HfZr2Al (I4/mmm)

HfZr2Al was modelled from ScZr2Al (I4/mmm) by replacing Sc by Hf.

How was it computed?
The geometry is from r2SCAN (our DFT code, 500 eV cutoff) under symmetry constraints. Values from PBEsol (our DFT code) follow a separate relaxation.

Computing times, on virtual CPUs of a shared AMD EPYC server
Method | k-points | One run
r2SCAN (our DFT code) | 11×11×11 | 39 s on 1 CPU
PBEsol (our DFT code) | 11×11×11 | 25 s on 1 CPU
TM (VASP) | 11×11×11 | not given
r2SCAN+SOC (our DFT code) | 11×11×11 | 41 s on 2 CPUs
HISS+SOC (our DFT code) | 9×9×9 | 79 s on 16 CPUs
HSE06 (our DFT code) | 9×9×9 | 26 s on 6 CPUs
One run is the wall time to compute the 4-atom cell from scratch, at fixed geometry with those k-points, plus any analysis of its bands, orbitals and charges, which differs between methods.

The plasma energy is the unscreened one, from the bands' slopes on the Fermi surface, which was sampled on a fine grid of its own, and not on the k-mesh. It is not the plasmon's energy, which is shifted by transitions between bands. Among metals that have been measured, Drude fits to optical data mostly come within 10% of such values for simple and noble metals. They are up to about 40% lower for transition metals and their compounds, and lower still for strongly correlated ones. The mean over directions is a root mean square, and can be far from the value in any one direction: here the values in the basal plane and along c differ by a factor of up to 1.8. Spin-orbit coupling can matter with Hf: in tests on metals with 5d elements, it lowered the plasma energy by 5% typically and 17% at most. The resistivity is only the part that phonons cause in a perfect, ordered crystal, by the Boltzmann equation with harmonic phonons and no thermal expansion. In tests, half of 74 compounds measured 1.1 to 2 times r2SCAN's value, or 1.2 to 2.1 times PBEsol's, in part from their defects. A quarter measured more, carbides often several times as much, and a few about a third less than was computed. Spin-orbit coupling is left out, and can matter with Hf: in tests with Ta, W, Re, Ir and Pt, leaving it out put the resistivity 4 to 36% low. The mean over directions is the inverse of the mean conductivity, and is near a polycrystal's value.

Where are the atoms?
The crystal is tetragonal (I4/mmm). Its primitive cell in fractional coordinates:
a, b, c = 5.484, 5.484, 5.484 Å; α, β, γ = 134.08°, 134.08°, 66.97°
Al 0.5 0.5 0
Hf 0 0 0
Zr 0.75 0.25 0.5
Zr 0.25 0.75 0.5

What is known of its stability?
At 0 K, r2SCAN finds no imaginary vibration in a supercell of 256 atoms.

What does the calculation predict?
Formation energy (eV/atom): r2SCAN gives −0.267, PBEsol gives −0.261
Volume per atom (Å³): r2SCAN gives 20.93, PBEsol gives 20.26
Resistivity from phonons at 300 K (mean over directions), in μΩ cm: r2SCAN gives 40.8, PBEsol gives 40.1
Drude plasma energy (mean over directions), in eV: r2SCAN gives 3.80, PBEsol gives 3.99

It has no band gap in r2SCAN. It has none in HISS+SOC or HSE06 either.